Relaxed structures: La2AgF8

In La2AgF8, one La atom in 6 was replaced by Ca or Ba. All runs used one cell of 33 atoms, in which the atoms and the lattice relaxed.

La2AgF8 (C2/m), relaxed in HSE06 (our DFT code):
{"group": "C2/m", "cell": {"a": 7.623, "b": 11.382, "c": 4.477, "beta": 103.01}, "sites": [["Ag", "2a", 0, 0, 0], ["F", "4h", 0, 0.2692, 0.5], ["F", "4i", 0.1184, 0.5, 0.2679], ["F", "8j", 0.1823, 0.1403, 0.0521], ["La", "4g", 0, 0.3306, 0]]}

La2AgF8 (C2/m), relaxed in optB88-vdW (CP2K):
{"group": "C2/m", "cell": {"a": 7.576, "b": 11.41, "c": 4.379, "beta": 107.84}, "sites": [["Ag", "2a", 0, 0, 0], ["F", "4h", 0, 0.2514, 0.5], ["F", "4i", 0.1319, 0.5, 0.296], ["F", "8j", 0.1933, 0.1408, 0.091], ["La", "4g", 0, 0.3294, 0]]}

Ca substituting for La in La2AgF8 (C2/m), 1 in 6, relaxed in r2SCAN (our DFT code):
33
Lattice="-6.0545 0 -3.554 -4.9106 -5.636 4.3728 -4.9106 5.636 4.3728" pbc="T T T"
F -4.912 0 -0.844
F -8.433 -1.431 -0.092
F -8.429 1.439 -0.102
F -9.693 -4.199 0.52
Ag -7.31 0.008 0.546
Ca -7.31 3.723 0.546
F -9.638 4.241 0.574
La -10.788 -1.937 1.033
F -2.987 0.033 0.981
La -10.688 1.984 1.006
F -6.187 -1.431 1.184
F -6.192 1.439 1.194
F -9.708 0 1.936
F -8.503 -2.704 2.279
F -4.283 -2.395 2.323
F -4.283 2.481 2.323
F -8.472 2.705 2.289
F -11.058 -2.931 3.176
F -11.028 2.932 3.185
F -12.314 -0.076 3.544
F -5.579 0.033 3.664
F -6.337 -3.902 3.88
F -6.292 3.874 4.029
La -8.742 3.699 4.432
La -8.843 -3.652 4.458
F -9.893 -1.395 4.891
F -9.838 1.437 4.944
La -12.221 1.787 4.919
F -7.184 -1.762 4.989
Ag -8.345 -0.01 5.059
F -7.139 1.734 5.138
F -12.127 -0.076 6.293
Ag -10.041 -0.01 8.332

Ca substituting for La in La2AgF8 (C2/m), 1 in 6, relaxed in PBEsol (our DFT code):
33
Lattice="-6.0788 0 -3.6173 -4.8807 -5.5914 4.3662 -4.8807 5.5914 4.3662" pbc="T T T"
F -4.886 -0.001 -0.885
F -8.443 -1.444 -0.126
F -8.433 1.442 -0.142
F -9.682 -4.149 0.444
Ag -7.306 0.003 0.499
Ca -7.306 3.708 0.499
F -9.639 4.188 0.488
La -10.674 1.963 0.935
La -10.773 -1.921 0.964
F -3.035 0.027 0.967
F -6.17 -1.444 1.124
F -6.18 1.442 1.14
F -9.727 -0.001 1.883
F -8.467 -2.728 2.255
F -4.267 -2.35 2.308
F -4.267 2.42 2.308
F -8.46 2.731 2.253
F -11.033 -2.86 3.111
F -11.027 2.863 3.11
F -12.309 -0.06 3.501
F -5.499 0.027 3.648
F -6.293 -3.887 3.964
F -6.259 3.863 4.071
La -8.82 -3.628 4.429
La -8.72 3.67 4.401
F -7.155 -1.728 4.911
F -9.855 -1.403 4.876
F -9.811 1.443 4.921
La -12.187 1.776 4.865
Ag -8.333 -0.007 4.991
F -7.121 1.704 5.018
F -12.065 -0.06 6.229
Ag -9.963 -0.007 8.357

Ca substituting for La in La2AgF8 (C2/m), 1 in 6, relaxed in HSE06 (our DFT code):
33
Lattice="-6.3049 0 -3.8535 -4.8907 -5.6446 4.3613 -4.8907 5.6446 4.3613" pbc="T T T"
F -4.835 0.003 -0.978
F -8.634 -1.419 -0.197
F -8.617 1.409 -0.223
Ag -7.464 -0.002 0.338
Ca -7.464 3.763 0.338
F -9.853 4.179 0.344
F -9.88 -4.13 0.36
La -10.987 1.964 0.647
La -11.1 -1.927 0.677
F -6.294 -1.419 0.874
F -6.311 1.409 0.9
F -3.1 0.027 1.009
F -10.093 0.003 1.655
F -8.42 -2.843 2.233
F -8.491 2.851 2.205
F -4.311 -2.401 2.265
F -4.311 2.441 2.265
F -11.327 -2.793 2.834
F -11.398 2.802 2.805
F -12.606 -0.056 3.351
F -5.523 0.027 3.521
F -6.283 -3.973 4.057
F -6.255 3.95 4.109
La -8.831 -3.681 4.392
La -8.719 3.718 4.361
F -9.965 -1.466 4.694
F -9.938 1.515 4.679
La -12.354 1.775 4.7
F -7.258 -1.694 4.783
Ag -8.497 -0.001 4.773
F -7.23 1.671 4.835
F -12.103 -0.056 6.049
Ag -9.907 -0.001 8.48

Ca substituting for La in La2AgF8 (C2/m), 1 in 6, relaxed in optB88-vdW (CP2K):
33
Lattice="-6.0123 0 -3.4418 -4.9614 -5.7053 4.3795 -4.9614 5.7053 4.3795" pbc="T T T"
F -4.908 0.006 -0.782
F -8.458 -1.479 -0.045
F -8.468 1.503 -0.05
Ag -7.316 0.017 0.625
Ca -7.316 3.737 0.625
F -9.709 -4.26 0.706
F -9.65 4.303 0.862
F -2.927 0.046 1.017
La -10.801 -1.947 1.148
La -10.71 2.007 1.122
F -6.174 -1.479 1.295
F -6.164 1.503 1.3
F -9.724 0.006 2.033
F -8.536 -2.685 2.349
F -4.31 -2.533 2.346
F -4.31 2.7 2.346
F -8.468 2.652 2.395
F -11.125 -3.053 3.235
F -11.057 3.021 3.281
F -12.388 -0.106 3.641
F -5.692 0.046 3.675
F -6.413 -3.92 3.765
F -6.357 3.882 4.017
La -8.882 -3.699 4.508
La -8.792 3.758 4.482
F -9.943 -1.402 4.768
F -9.884 1.445 4.924
La -12.277 1.806 5.005
F -7.224 -1.824 5.055
Ag -8.373 -0.013 5.06
F -7.167 1.785 5.307
F -12.167 -0.106 6.368
Ag -10.169 -0.013 8.391

Ba substituting for La in La2AgF8 (C2/m), 1 in 6, relaxed in r2SCAN (our DFT code):
33
Lattice="-5.864 0 -3.2454 -5.0805 -5.7984 4.5301 -5.0805 5.7984 4.5301" pbc="T T T"
F -4.818 -0.023 -0.606
F -8.466 -1.46 0.273
F -8.487 1.352 0.261
La -7.296 -3.798 0.856
Ag -7.296 -0.035 0.856
Ba -7.296 3.841 0.856
F -9.669 -4.37 1.141
F -2.835 -0.024 1.076
F -9.843 4.355 1.255
F -6.127 -1.46 1.44
La -10.752 -2.022 1.473
F -6.106 1.352 1.452
La -10.779 2 1.453
F -9.774 -0.023 2.319
F -4.364 -2.683 2.479
F -4.364 2.666 2.479
F -8.46 -2.676 2.674
F -8.7 2.573 2.73
F -10.973 -3.225 3.513
F -11.213 3.122 3.569
F -5.894 -0.024 3.882
F -12.586 0.22 3.988
F -6.561 3.989 4.017
F -6.478 -3.934 4.21
La -8.894 -3.799 4.79
La -8.921 3.777 4.77
F -9.83 -1.443 4.988
F -10.004 1.428 5.102
Ag -8.42 0.025 5.207
F -7.331 1.865 5.278
F -7.249 -1.809 5.472
F -12.167 0.22 6.785
Ag -10.47 0.025 8.812

Ba substituting for La in La2AgF8 (C2/m), 1 in 6, relaxed in PBEsol (our DFT code):
33
Lattice="-5.9993 0 -3.4214 -5.0529 -5.7076 4.5138 -5.0529 5.7076 4.5138" pbc="T T T"
F -4.798 -0.035 -0.772
F -8.567 -1.488 0.189
F -8.579 1.358 0.182
La -7.368 -3.752 0.728
Ag -7.368 -0.047 0.728
Ba -7.368 3.793 0.728
F -9.772 -4.265 0.929
F -9.919 4.272 0.902
F -3.033 -0.012 1.118
La -10.856 -1.981 1.259
F -6.17 -1.488 1.267
F -6.158 1.358 1.275
La -10.843 1.963 1.277
F -9.939 -0.035 2.229
F -4.368 -2.573 2.439
F -4.368 2.479 2.439
F -8.452 -2.724 2.585
F -8.783 2.66 2.612
F -11.006 -3.048 3.359
F -11.337 2.983 3.385
F -5.704 -0.012 3.76
F -12.71 0.213 3.831
F -6.535 3.991 4.13
F -6.472 -3.932 4.315
La -8.946 -3.744 4.694
La -8.933 3.727 4.711
F -10.017 1.443 5.042
F -9.87 -1.436 5.068
Ag -8.466 0.03 5.146
F -7.318 1.776 5.077
F -7.255 -1.717 5.261
F -12.132 0.213 6.653
Ag -10.376 0.03 8.76

Ba substituting for La in La2AgF8 (C2/m), 1 in 6, relaxed in HSE06 (our DFT code):
33
Lattice="-6.187 0 -3.5808 -5.1045 -5.7438 4.536 -5.1045 5.7438 4.536" pbc="T T T"
F -4.769 -0.037 -0.839
F -8.75 -1.477 0.21
F -8.739 1.303 0.173
La -7.528 -3.818 0.637
Ag -7.528 -0.075 0.637
Ba -7.528 3.809 0.637
F -10.126 4.285 0.684
F -9.974 -4.213 0.803
La -11.194 -1.974 1.081
F -6.306 -1.477 1.063
F -3.09 0.012 1.143
F -6.316 1.303 1.1
La -11.114 1.989 1.125
F -10.287 -0.037 2.113
F -4.434 -2.477 2.427
F -4.434 2.377 2.427
F -8.393 -2.832 2.607
F -9.023 2.778 2.568
F -11.137 -2.966 3.241
F -11.767 2.912 3.202
F -5.779 0.012 3.712
F -12.993 0.177 3.769
F -6.576 4.033 4.17
F -6.517 -3.994 4.397
La -9.046 -3.754 4.684
La -8.966 3.769 4.728
F -10.186 1.531 5.007
F -7.456 1.75 4.994
F -10.034 -1.459 5.125
Ag -8.652 0.041 5.122
F -7.397 -1.711 5.22
F -12.271 0.177 6.577
Ag -10.425 0.041 8.805
